Relaxed structures: Cs2PbHgBr6

Hydrostatic pressure was applied to Cs2PbHgBr6. The atoms and the lattice relaxed at each pressure.

Cs2PbHgBr6 (P4/mmm), at 1.5 GPa, relaxed in PBE (VASP):
{"group": "P4/mmm", "cell": {"a": 5.764, "c": 11.3}, "sites": [["Br", "2e", 0, 0.5, 0.5], ["Br", "2f", 0, 0.5, 0], ["Br", "2h", 0.5, 0.5, 0.26], ["Cs", "2g", 0, 0, 0.2656], ["Hg", "1d", 0.5, 0.5, 0.5], ["Pb", "1c", 0.5, 0.5, 0]]}

Cs2PbHgBr6 (P4/mmm), at 3 GPa, relaxed in PBE (VASP):
{"group": "P4/mmm", "cell": {"a": 5.662, "c": 11.142}, "sites": [["Br", "2e", 0, 0.5, 0.5], ["Br", "2f", 0, 0.5, 0], ["Br", "2h", 0.5, 0.5, 0.2586], ["Cs", "2g", 0, 0, 0.2633], ["Hg", "1d", 0.5, 0.5, 0.5], ["Pb", "1c", 0.5, 0.5, 0]]}

Cs2PbHgBr6 (P4/mmm), at 6 GPa, relaxed in PBE (VASP):
{"group": "P4/mmm", "cell": {"a": 5.515, "c": 10.893}, "sites": [["Br", "2e", 0, 0.5, 0.5], ["Br", "2f", 0, 0.5, 0], ["Br", "2h", 0.5, 0.5, 0.2573], ["Cs", "2g", 0, 0, 0.2609], ["Hg", "1d", 0.5, 0.5, 0.5], ["Pb", "1c", 0.5, 0.5, 0]]}
